Relaxed structures: Hf3Ta2WN6

A uniaxial stress strained Hf3Ta2WN6 along [1-100]. Positive strain is tensile. Indices refer to the conventional cell of the ordered crystal (P-6). The atoms and the rest of the lattice relaxed, so that the only stress is the imposed one.

Hf3Ta2WN6 (P-6), +1.2% uniaxial strain along [1-100], relaxed in PBE (VASP):
{"group": "Pm", "cell": {"a": 5.254, "b": 5.913, "c": 5.319, "beta": 119.59}, "sites": [["Hf", "1a", 0.3337, 0, 0.6673], ["Hf", "2c", 0.0019, 0.2516, 0.0002], ["N", "2c", 0.402, 0.2563, 0.3971], ["N", "2c", 0.6025, 0.2561, 0.0057], ["N", "2c", 0.9936, 0.2564, 0.5972], ["Ta", "1a", 0.6663, 0, 0.3324], ["Ta", "1b", 0.3335, 0.5, 0.6669], ["W", "1b", 0.6664, 0.5, 0.3328]]}

Hf3Ta2WN6 (P-6), +2.4% uniaxial strain along [1-100], relaxed in PBE (VASP):
{"group": "Pm", "cell": {"a": 5.23, "b": 5.905, "c": 5.361, "beta": 119.19}, "sites": [["Hf", "1a", 0.334, 0, 0.6679], ["Hf", "2c", 0.0039, 0.2516, 0.0005], ["N", "2c", 0.4009, 0.2563, 0.3967], ["N", "2c", 0.6024, 0.256, 0.0058], ["N", "2c", 0.9928, 0.2565, 0.5976], ["Ta", "1a", 0.6661, 0, 0.3316], ["Ta", "1b", 0.3337, 0.5, 0.6669], ["W", "1b", 0.6663, 0.5, 0.3325]]}

Hf3Ta2WN6 (P-6), +3.6% uniaxial strain along [1-100], relaxed in PBE (VASP):
{"group": "Pm", "cell": {"a": 5.207, "b": 5.897, "c": 5.403, "beta": 118.79}, "sites": [["Hf", "1a", 0.3342, 0, 0.6683], ["Hf", "2c", 0.0057, 0.2516, 0.0008], ["N", "2c", 0.3999, 0.2563, 0.3962], ["N", "2c", 0.6022, 0.2559, 0.0059], ["N", "2c", 0.9921, 0.2566, 0.5982], ["Ta", "1a", 0.6659, 0, 0.3307], ["Ta", "1b", 0.3337, 0.5, 0.6668], ["W", "1b", 0.6663, 0.5, 0.3323]]}

Hf3Ta2WN6 (P-6), +3.6% uniaxial strain along [1-100], other dimensions held, relaxed in PBE (VASP):
{"group": "Pm", "cell": {"a": 5.278, "b": 5.922, "c": 5.421, "beta": 119.13}, "sites": [["Hf", "1a", 0.3339, 0, 0.6679], ["Hf", "2c", 0.0041, 0.2516, 0.0005], ["N", "2c", 0.3999, 0.2564, 0.3954], ["N", "2c", 0.6038, 0.2561, 0.006], ["N", "2c", 0.9926, 0.2566, 0.5987], ["Ta", "1a", 0.6659, 0, 0.3314], ["Ta", "1b", 0.3334, 0.5, 0.6667], ["W", "1b", 0.6663, 0.5, 0.3326]]}
